Relaxed structures: Ti2NiSn

Films of Ti2NiSn with (100) faces were cut to different thicknesses. Each has the bulk's composition, and bare surfaces. Indices refer to the conventional cell of the ordered crystal (Ama2). The in-plane lattice was held at the bulk's, and all atoms relaxed.

The (100) surface of Ti2NiSn (Ama2), 4.6 Å film, relaxed in PBE:
8
Lattice="5.7768 0.001 0 -2.796 5.0551 0 0 0 15.2755" pbc="T T F"
Sn -0.019 3.51 6.122
Ti 2.842 3.129 6.56
Ti 4.662 0.734 6.755
Ni 1.622 0.885 6.778
Ni -0.011 1.848 8.498
Ti -1.615 4.435 8.521
Ti 1.362 4.002 8.715
Sn 3.081 1.683 9.154

The (100) surface of Ti2NiSn (Ama2), 6.8 Å film, relaxed in PBE:
12
Lattice="5.7768 0.001 0 -2.796 5.0551 0 0 0 17.551" pbc="T T F"
Sn -0.007 3.572 6.168
Ti 2.893 3.24 6.43
Ti 4.79 0.761 6.677
Ni 1.481 0.858 6.806
Sn 3.045 1.607 8.775
Ni -0.082 1.782 8.775
Ti 1.409 3.908 8.775
Ti -1.751 4.379 8.775
Ni 1.481 0.858 10.745
Ti 4.79 0.761 10.874
Ti 2.893 3.24 11.121
Sn -0.007 3.572 11.383

The (100) surface of Ti2NiSn (Ama2), 9.1 Å film, relaxed in PBE:
16
Lattice="5.7768 0.001 0 -2.796 5.0551 0 0 0 19.8265" pbc="T T F"
Sn -0.08 3.778 6.074
Ti 2.84 3.219 6.404
Ti 4.821 0.911 6.728
Ni 1.485 1.012 6.845
Ti 1.422 3.879 8.639
Ti -1.763 4.351 8.706
Ni -0.045 1.639 8.89
Sn 3.042 1.552 8.858
Ni 1.456 0.754 10.936
Sn -0.115 3.413 10.968
Ti 4.661 0.564 11.12
Ti 2.705 3.122 11.188
Ni 0.166 1.79 12.982
Ti -1.537 4.659 13.099
Ti 1.442 4.044 13.423
Sn 3.345 1.76 13.753
